Relaxed structures from a DFT study of Fe on W's site in WSe2 (P63/mmc)

They can include metastable forms and reference structures, such as a clean host or a free molecule. Learned potentials proposed many of the starting structures, and made any amorphous part.

A periodic cell (FeSe36W17, charge -1, net moment 3 μB), relaxed in HSE06:
54
Lattice="9.9001 0 0 4.95 8.5737 0 0 0 13.1509" pbc="T T T"
Se 5.008 0.927 1.639
Se 8.305 6.682 1.634
Se 11.602 6.685 1.638
Se 1.707 0.911 1.681
Se 8.316 0.928 1.691
Se 3.321 3.772 1.688
Se 6.675 3.782 1.686
Se 9.947 3.881 1.658
Se 5.002 6.624 1.655
W 3.384 1.831 3.312
W 6.619 1.847 3.314
Fe 9.935 1.97 3.314
W 4.994 4.73 3.313
W 8.306 4.831 3.314
W 11.581 4.823 3.313
W 6.648 7.533 3.312
W 13.252 7.544 3.313
W 9.949 7.616 3.313
Se 1.705 0.912 4.942
Se 8.316 0.927 4.935
Se 3.321 3.772 4.937
Se 6.675 3.782 4.941
Se 5.007 0.926 4.987
Se 9.947 3.883 4.971
Se 5.002 6.625 4.971
Se 8.305 6.683 4.992
Se 11.602 6.684 4.988
Se 3.297 1.903 8.235
Se 6.6 1.903 8.235
Se 9.899 1.905 8.235
Se 4.948 4.76 8.238
Se 8.248 4.762 8.236
Se 11.548 4.762 8.236
Se 6.597 7.621 8.236
Se 9.899 7.621 8.239
Se 13.2 7.622 8.236
W 1.653 0.957 9.889
W 4.953 0.96 9.889
W 8.254 0.957 9.889
W 3.301 3.813 9.889
W 6.603 3.813 9.889
W 9.903 3.816 9.889
W 4.953 6.672 9.889
W 8.251 6.672 9.889
W 11.556 6.672 9.888
Se 3.297 1.903 11.543
Se 6.6 1.903 11.542
Se 9.899 1.905 11.542
Se 4.948 4.759 11.54
Se 8.248 4.761 11.54
Se 11.549 4.762 11.541
Se 6.597 7.621 11.542
Se 9.9 7.62 11.538
Se 13.2 7.621 11.541

A periodic cell (FeSe36W17, charge -1, atomic moments summing to 2.9 μB), relaxed in r2SCAN+rVV10:
54
Lattice="9.9001 0 0 4.95 8.5737 0 0 0 13.1509" pbc="T T T"
Se 4.92 0.933 1.574
Se 3.227 3.785 1.616
Se 6.547 3.792 1.603
Se 9.843 3.801 1.632
Se 4.893 6.639 1.597
Se 8.209 6.668 1.588
Se 11.499 6.679 1.578
Se 1.573 0.941 1.652
Se 8.25 0.959 1.667
Fe 10.026 1.989 3.25
W 3.277 1.842 3.258
W 6.504 1.903 3.268
W 4.891 4.739 3.262
W 8.161 4.786 3.262
W 11.467 4.799 3.258
W 6.548 7.545 3.261
W 13.143 7.547 3.268
W 9.857 7.617 3.262
Se 1.562 0.946 4.861
Se 8.23 0.945 4.881
Se 3.223 3.783 4.902
Se 6.547 3.796 4.925
Se 9.841 3.792 4.882
Se 4.896 6.637 4.931
Se 8.209 6.668 4.935
Se 11.494 6.67 4.948
Se 4.91 0.931 4.951
Se 3.294 1.903 8.175
Se 6.597 1.902 8.172
Se 9.895 1.904 8.174
Se 4.944 4.76 8.177
Se 8.245 4.76 8.175
Se 11.544 4.761 8.174
Se 6.594 7.62 8.176
Se 9.896 7.62 8.178
Se 13.195 7.621 8.172
W 1.651 0.957 9.838
W 4.954 0.959 9.838
W 8.253 0.956 9.837
W 3.301 3.813 9.838
W 6.603 3.811 9.838
W 9.903 3.814 9.838
W 4.95 6.673 9.838
W 8.252 6.671 9.838
W 11.556 6.672 9.838
Se 3.294 1.902 11.503
Se 6.598 1.901 11.504
Se 9.894 1.903 11.502
Se 4.944 4.76 11.5
Se 8.245 4.76 11.501
Se 11.544 4.761 11.502
Se 6.593 7.62 11.501
Se 9.896 7.619 11.499
Se 13.195 7.621 11.504
